Crystal record: HfW2TiSi8 (Amm2)

HfW2TiSi8 was derived from HfZr2TiSi8 (Amm2; itself made from TiSi2 by substitution) by replacing Zr by W.

We optimised the atoms and lattice with plane-wave PBEsol in GPAW, keeping the symmetry. For comparison we relaxed it with the machine-learned potential MACE-MPA-0.

Computing times, on virtual CPUs of a shared server
Method | k-points | One run
PBEsol (GPAW) | 8×8×4 | 2.4 min on 8 CPUs
r2SCAN (VASP) | 8×8×4 | not given
MACE-MPA-0 | n/a | under 1 s on 1 CPU
One run is the wall time to compute the 12-atom cell from scratch, at fixed geometry with those k-points, plus any analysis of its bands, orbitals and charges, which differs between methods.

The density of states is a broadened average over interpolated bands, and can be 20% or more from the value at the Fermi level itself.

data_HfW2TiSi8
_symmetry_space_group_name_H-M 'Amm2'
_symmetry_Int_Tables_number 38
_cell_length_a 7.746
_cell_length_b 3.431
_cell_length_c 13.025
_cell_angle_alpha 90
_cell_angle_beta 90
_cell_angle_gamma 90
loop_
_atom_site_label
_atom_site_fract_x
_atom_site_fract_y
_atom_site_fract_z
Si1 0.5 0 0.5562
Si2 0.2527 0 0.4454
Si3 0.5 0 0.2539
Si4 0.2585 0 0.7518
Si5 0 0 0.5721
Si6 0 0 0.2218
Ti1 0.5 0 0.901
W1 0.2789 0 0.1022
Hf1 0 0 0.8962

Property | Method and value
Formation energy (eV/atom) | PBEsol gives −0.321, MACE-MPA-0 gives −0.253
Volume per atom (Å³) | PBEsol gives 14.42, MACE-MPA-0 gives 14.46
Bulk modulus (GPa) | MACE-MPA-0 gives 139
Density of states within 0.4 eV of E_F (states/eV per atom) | PBEsol gives 0.41

It has no band gap in PBEsol.

At 0 K, MACE-MPA-0 finds it unstable, with imaginary vibration in a supercell of 24 atoms (down to 88i cm⁻¹).